Computed properties of SrBaCu2As2 (P-3m1)

SrBaCu2As2 was derived from SrCaCu2As2 (P-3m1) by replacing Ca by Ba.

Our DFT code relaxed the cell in PBEsol, with our DFT code's soft PAW datasets, plane waves to 420 eV, Gaussian smearing of 0.1 eV. A copy was also relaxed with the machine-learned potential PET-OMat-S, r2SCAN (our DFT code) and the hybrid HSE06 (our DFT code).

Computing times, on virtual CPUs of a shared AMD EPYC server
Method | k-points | One run
PBEsol (our DFT code) | 10×10×5 | 34 s on 1 CPU
TM (VASP) | 10×10×5 | not given
r2SCAN (our DFT code) | 10×10×5 | 37 s on 1 CPU
HSE06 (our DFT code) | 10×10×5 | 59 s on 8 CPUs
PET-OMat-S | n/a | under 1 s on 1 CPU
One run is the wall time to compute the 6-atom cell from scratch, at fixed geometry with those k-points, plus any analysis of its bands, orbitals and charges, which differs between methods.

The density of states is a broadened average over interpolated bands, and can be 20% or more from the value at the Fermi level itself.

The crystal is trigonal (P-3m1). Its primitive cell in extended XYZ format, in Å:
6
Lattice="4.2419 0 0 -2.1209 3.6736 0 0 0 8.8037" pbc="T T T"
Ba 0 0 4.402
Cu 0 2.449 2.093
Cu 2.121 1.225 6.71
As 0 2.449 6.699
As 2.121 1.225 2.104
Sr 0 0 0

At 0 K, PBEsol finds no imaginary vibration at the zone centre.

Formation energy (eV/atom): PBEsol gives −0.792, PET-OMat-S gives −0.772, r2SCAN gives −0.929, HSE06 gives −0.935
Volume per atom (Å³): PBEsol gives 22.86, PET-OMat-S gives 24.21, r2SCAN gives 23.67, HSE06 gives 23.92
Bulk modulus (GPa): PBEsol gives 62, PET-OMat-S gives 54, r2SCAN gives 61
Density of states at E_F (states/eV per atom): PBEsol gives 0.16, r2SCAN gives 0.10
Shear modulus (GPa): PBEsol gives 40, PET-OMat-S gives 37, r2SCAN gives 42
Debye temperature from elasticity (K): PBEsol gives 300, PET-OMat-S gives 290, r2SCAN gives 305
Highest phonon at Γ (cm⁻¹): PBEsol gives 197, PET-OMat-S gives 177, r2SCAN gives 186

It has no band gap in PBEsol.